Relaxed structures: MgZnO2

In MgZnO2, one Mg atom in 12 (site 1 of 2) was replaced by Li, Cu or Au. All runs used one cell of 48 atoms, in which the atoms and the lattice relaxed.

MgZnO2 (Pmmm), relaxed in PBEsol (VASP):
{"group": "Pmmm", "cell": {"a": 3.005, "b": 4.24, "c": 8.993}, "sites": [["Mg", "1a", 0, 0, 0], ["Mg", "2t", 0.5, 0.5, 0.166], ["O", "1d", 0.5, 0, 0.5], ["O", "1e", 0, 0.5, 0], ["O", "2r", 0, 0.5, 0.3294], ["O", "2s", 0.5, 0, 0.1622], ["Zn", "1h", 0.5, 0.5, 0.5], ["Zn", "2q", 0, 0, 0.3313]]}

Li substituting for Mg (site 1 of 2) in MgZnO2 (Pmmm), 1 in 12, relaxed in PBEsol (VASP):
{"group": "Fmmm", "cell": {"a": 8.445, "b": 12.012, "c": 17.969}, "sites": [["Li", "4a", 0, 0, 0], ["Mg", "4b", 0, 0, 0.5], ["Mg", "8h", 0, 0.2483, 0], ["Mg", "32p", 0.2474, 0.1235, 0.0814], ["O", "8e", 0.25, 0.25, 0], ["O", "8g", 0.2449, 0, 0.5], ["O", "16j", 0.25, 0.25, 0.1651], ["O", "16m", 0, 0.1248, 0.2512], ["O", "16m", 0, 0.1249, 0.4182], ["O", "16m", 0, 0.1286, 0.0841], ["O", "16n", 0.2488, 0, 0.1651], ["Zn", "8i", 0, 0, 0.1627], ["Zn", "8i", 0, 0, 0.3354], ["Zn", "16k", 0.25, 0.1247, 0.25], ["Zn", "16m", 0, 0.2494, 0.3349]]}

Cu substituting for Mg (site 1 of 2) in MgZnO2 (Pmmm), 1 in 12, spin-polarized, relaxed in PBEsol (VASP):
{"group": "Fmmm", "cell": {"a": 8.562, "b": 11.959, "c": 17.916}, "sites": [["Cu", "4a", 0, 0, 0], ["Mg", "4b", 0, 0, 0.5], ["Mg", "8h", 0, 0.249, 0], ["Mg", "32p", 0.2498, 0.1239, 0.4178], ["O", "8e", 0.25, 0.25, 0], ["O", "8g", 0.2352, 0, 0.5], ["O", "16j", 0.25, 0.25, 0.1646], ["O", "16m", 0, 0.1229, 0.0802], ["O", "16m", 0, 0.1251, 0.2488], ["O", "16m", 0, 0.1272, 0.4176], ["O", "16n", 0.249, 0, 0.3351], ["Zn", "8i", 0, 0, 0.1654], ["Zn", "8i", 0, 0, 0.3345], ["Zn", "16k", 0.25, 0.125, 0.25], ["Zn", "16m", 0, 0.2487, 0.3338]]}

Au substituting for Mg (site 1 of 2) in MgZnO2 (Pmmm), 1 in 12, spin-polarized, relaxed in PBEsol (VASP):
{"group": "C2/m", "cell": {"a": 12.173, "b": 8.482, "c": 10.844, "beta": 123.18}, "sites": [["Au", "2c", 0, 0, 0.5], ["Mg", "2d", 0, 0.5, 0.5], ["Mg", "4i", 0.2462, 0.5, 0.4968], ["Mg", "8j", 0.0412, 0.2498, 0.332], ["Mg", "8j", 0.213, 0.2482, 0.6695], ["O", "4f", 0.25, 0.25, 0.5], ["O", "4h", 0, 0.2573, 0.5], ["O", "4i", 0.0403, 0.5, 0.3388], ["O", "4i", 0.0496, 0, 0.3333], ["O", "4i", 0.122, 0.5, 0.9914], ["O", "4i", 0.1298, 0, 0.0016], ["O", "4i", 0.2052, 0.5, 0.6618], ["O", "4i", 0.238, 0, 0.6873], ["O", "8j", 0.0819, 0.2433, 0.1669], ["O", "8j", 0.1646, 0.2456, 0.8279], ["Zn", "4i", 0.0736, 0.5, 0.1616], ["Zn", "4i", 0.0842, 0, 0.1639], ["Zn", "4i", 0.1657, 0.5, 0.8278], ["Zn", "4i", 0.1717, 0, 0.8332], ["Zn", "8j", 0.1256, 0.2485, 0.9995]]}
